Hexagonal SrPt2Ge from first principles

The starting structure is a calculated one from the Alexandria database (agm002152796).

Structure relaxed by r2SCAN in our DFT code. Relaxed separately: PBEsol (our DFT code) and the machine-learned potential MACE-MPA-0.

Computing times, on virtual CPUs of a shared AMD EPYC server
Method | k-points | One run
r2SCAN (our DFT code) | 10×10×4 | 44 s on 1 CPU
r2SCAN (VASP) | 10×10×4 | not given
PBEsol (our DFT code) | 10×10×4 | 38 s on 1 CPU
v2-sregTM (VASP) | 10×10×4 | not given
r2SCAN+D3(BJ)-ATM (our DFT code) | 10×10×4 | 32 s on 1 CPU
HSE06 (our DFT code) | 10×10×4 | 41 s on 12 CPUs
MACE-MPA-0 | n/a | under 1 s on 1 CPU
One run is the wall time to compute the 8-atom cell from scratch, at fixed geometry with those k-points, plus any analysis of its bands, orbitals and charges, which differs between methods.

The density of states is a broadened average over interpolated bands, and can be 20% or more from the value at the Fermi level itself.

{"space_group": "P63/mmc (No. 194)", "abc_angstrom": [4.355, 4.355, 10.667], "angles": [90, 90, 120], "sites": [["Ge", "2a", 0, 0, 0], ["Sr", "2c", 0.3333, 0.6667, 0.25], ["Pt", "4f", 0.6667, 0.3333, 0.0503]]}

At 0 K, PBEsol finds no imaginary vibration at the zone centre.

Property | r2SCAN | PBEsol | MACE-MPA-0
Formation energy (eV/atom) | −0.775 | −0.696 | −0.742
Volume per atom (Å³) | 21.90 | 21.40 | 22.21
Bulk modulus (GPa) | n/a | 81 | 80
Density of states at E_F (states/eV per atom) | 0.46 | 0.47 | n/a
Highest phonon at Γ (cm⁻¹) | n/a | 208 | 200

It has no band gap in r2SCAN. It has none in HSE06 either.